Relaxed structures: AlGaS2Se

In AlGaS2Se, a fraction x of the Se atoms was replaced by Te. Every composition used one cell of 15 atoms with 3 of these sites, and the atoms and the lattice relaxed.

AlGaS2Se (Cm), relaxed in HSE06 (VASP):
{"group": "Cm", "cell": {"a": 12.692, "b": 3.698, "c": 5.431, "beta": 115.2}, "sites": [["Al", "2a", 0.1623, 0, 0.1616], ["Ga", "2a", 0.3382, 0.5, 0.8366], ["S", "2a", 0.1718, 0.5, 0.4221], ["S", "2a", 0.3265, 0, 0.0835], ["Se", "2a", 0.0012, 0, 0.7462]]}

AlGaS2Se (Cm), relaxed in BEEF-vdW (VASP):
{"group": "Cm", "cell": {"a": 12.819, "b": 3.737, "c": 5.477, "beta": 115.11}, "sites": [["Al", "2a", 0.1624, 0, 0.1618], ["Ga", "2a", 0.3383, 0.5, 0.8362], ["S", "2a", 0.1706, 0.5, 0.4209], ["S", "2a", 0.327, 0, 0.0872], ["Se", "2a", 0.0017, 0, 0.7439]]}

Al3Ga3S6TeSe2 (Cm), relaxed in PBEsol (GPAW):
{"group": "Cm", "cell": {"a": 12.743, "b": 11.098, "c": 5.389, "beta": 114.81}, "sites": [["Al", "2a", 0.1704, 0, 0.1705], ["Al", "4b", 0.1601, 0.3332, 0.1607], ["Ga", "2a", 0.3319, 0.5, 0.8282], ["Ga", "4b", 0.3398, 0.1673, 0.8402], ["S", "2a", 0.1614, 0.5, 0.4198], ["S", "2a", 0.3372, 0, 0.1045], ["S", "4b", 0.1708, 0.1663, 0.4283], ["S", "4b", 0.327, 0.3339, 0.0937], ["Se", "4b", 0.0011, 0.3349, 0.7382], ["Te", "2a", 0.0014, 0, 0.7051]]}

Al3Ga3S6TeSe2 (Cm), relaxed in r2SCAN (VASP):
{"group": "Cm", "cell": {"a": 12.876, "b": 11.156, "c": 5.435, "beta": 114.78}, "sites": [["Al", "2a", 0.1712, 0, 0.1727], ["Al", "4b", 0.1606, 0.3331, 0.1627], ["Ga", "2a", 0.331, 0.5, 0.828], ["Ga", "4b", 0.3397, 0.1674, 0.8411], ["S", "2a", 0.1665, 0.5, 0.4185], ["S", "2a", 0.3319, 0, 0.0909], ["S", "4b", 0.1766, 0.1665, 0.4274], ["S", "4b", 0.3213, 0.3338, 0.079], ["Se", "4b", 0.0008, 0.3351, 0.7514], ["Te", "2a", 0.0014, 0, 0.7167]]}

Al3Ga3S6TeSe2 (Cm), relaxed in BEEF-vdW (VASP):
{"group": "Cm", "cell": {"a": 13.042, "b": 11.269, "c": 5.511, "beta": 114.77}, "sites": [["Al", "2a", 0.1711, 0, 0.1718], ["Al", "4b", 0.1608, 0.3332, 0.1631], ["Ga", "2a", 0.3315, 0.5, 0.828], ["Ga", "4b", 0.3393, 0.1673, 0.8405], ["S", "2a", 0.1666, 0.5, 0.4172], ["S", "2a", 0.3314, 0, 0.0922], ["S", "4b", 0.1761, 0.1662, 0.4256], ["S", "4b", 0.321, 0.3338, 0.0805], ["Se", "4b", 0.0014, 0.3348, 0.7525], ["Te", "2a", 0.0022, 0, 0.7164]]}

Al3Ga3S6Te2Se (Cm), relaxed in PBEsol (GPAW):
{"group": "Cm", "cell": {"a": 12.953, "b": 11.172, "c": 5.389, "beta": 114.33}, "sites": [["Al", "2a", 0.1583, 0, 0.1617], ["Al", "4b", 0.1685, 0.3335, 0.171], ["Ga", "2a", 0.3411, 0.5, 0.8444], ["Ga", "4b", 0.3334, 0.1657, 0.8327], ["S", "2a", 0.1758, 0.5, 0.4341], ["S", "2a", 0.3216, 0, 0.0894], ["S", "4b", 0.1668, 0.1671, 0.4253], ["S", "4b", 0.3314, 0.3327, 0.0985], ["Se", "2a", 0.0008, 0, 0.7449], ["Te", "4b", 0.0011, 0.3308, 0.7102]]}

Al3Ga3S6Te2Se (Cm), relaxed in r2SCAN (VASP):
{"group": "Cm", "cell": {"a": 13.109, "b": 11.236, "c": 5.439, "beta": 114.32}, "sites": [["Al", "2a", 0.1588, 0, 0.1638], ["Al", "4b", 0.169, 0.3336, 0.173], ["Ga", "2a", 0.3412, 0.5, 0.8462], ["Ga", "4b", 0.3329, 0.1659, 0.8335], ["S", "2a", 0.1819, 0.5, 0.4332], ["S", "2a", 0.3156, 0, 0.0735], ["S", "4b", 0.1724, 0.167, 0.424], ["S", "4b", 0.3257, 0.3328, 0.0842], ["Se", "2a", 0.0005, 0, 0.7592], ["Te", "4b", 0.001, 0.3307, 0.7225]]}

Al3Ga3S6Te2Se (Cm), relaxed in BEEF-vdW (VASP):
{"group": "Cm", "cell": {"a": 13.269, "b": 11.347, "c": 5.51, "beta": 114.35}, "sites": [["Al", "2a", 0.1588, 0, 0.164], ["Al", "4b", 0.1693, 0.3335, 0.1725], ["Ga", "2a", 0.3403, 0.5, 0.8456], ["Ga", "4b", 0.3333, 0.1655, 0.8335], ["S", "2a", 0.1807, 0.5, 0.4307], ["S", "2a", 0.3156, 0, 0.0767], ["S", "4b", 0.1719, 0.1672, 0.4225], ["S", "4b", 0.3257, 0.3327, 0.0866], ["Se", "2a", 0.0006, 0, 0.7594], ["Te", "4b", 0.0018, 0.3307, 0.7218]]}

AlGaS2Te (Cm), relaxed in HSE06 (VASP):
{"group": "Cm", "cell": {"a": 13.375, "b": 3.773, "c": 5.44, "beta": 113.77}, "sites": [["Al", "2a", 0.1671, 0, 0.1735], ["Ga", "2a", 0.3343, 0.5, 0.838], ["S", "2a", 0.1783, 0.5, 0.4301], ["S", "2a", 0.3193, 0, 0.0774], ["Te", "2a", 0.001, 0, 0.7311]]}

AlGaS2Te (Cm), relaxed in PBEsol (GPAW):
{"group": "Cm", "cell": {"a": 13.176, "b": 3.754, "c": 5.36, "beta": 113.71}, "sites": [["Al", "2a", 0.1666, 0, 0.1716], ["Ga", "2a", 0.3349, 0.5, 0.8374], ["S", "2a", 0.1716, 0.5, 0.4316], ["S", "2a", 0.3262, 0, 0.0952], ["Te", "2a", 0.0008, 0, 0.7142]]}

AlGaS2Te (Cm), relaxed in r2SCAN (VASP):
{"group": "Cm", "cell": {"a": 13.338, "b": 3.779, "c": 5.419, "beta": 113.7}, "sites": [["Al", "2a", 0.1672, 0, 0.1741], ["Ga", "2a", 0.3343, 0.5, 0.8378], ["S", "2a", 0.1774, 0.5, 0.4301], ["S", "2a", 0.3202, 0, 0.0793], ["Te", "2a", 0.0009, 0, 0.7288]]}

AlGaS2Te (Cm), relaxed in BEEF-vdW (VASP):
{"group": "Cm", "cell": {"a": 13.5, "b": 3.814, "c": 5.485, "beta": 113.75}, "sites": [["Al", "2a", 0.1673, 0, 0.1735], ["Ga", "2a", 0.3345, 0.5, 0.8384], ["S", "2a", 0.1763, 0.5, 0.4282], ["S", "2a", 0.3205, 0, 0.0832], ["Te", "2a", 0.0014, 0, 0.7267]]}
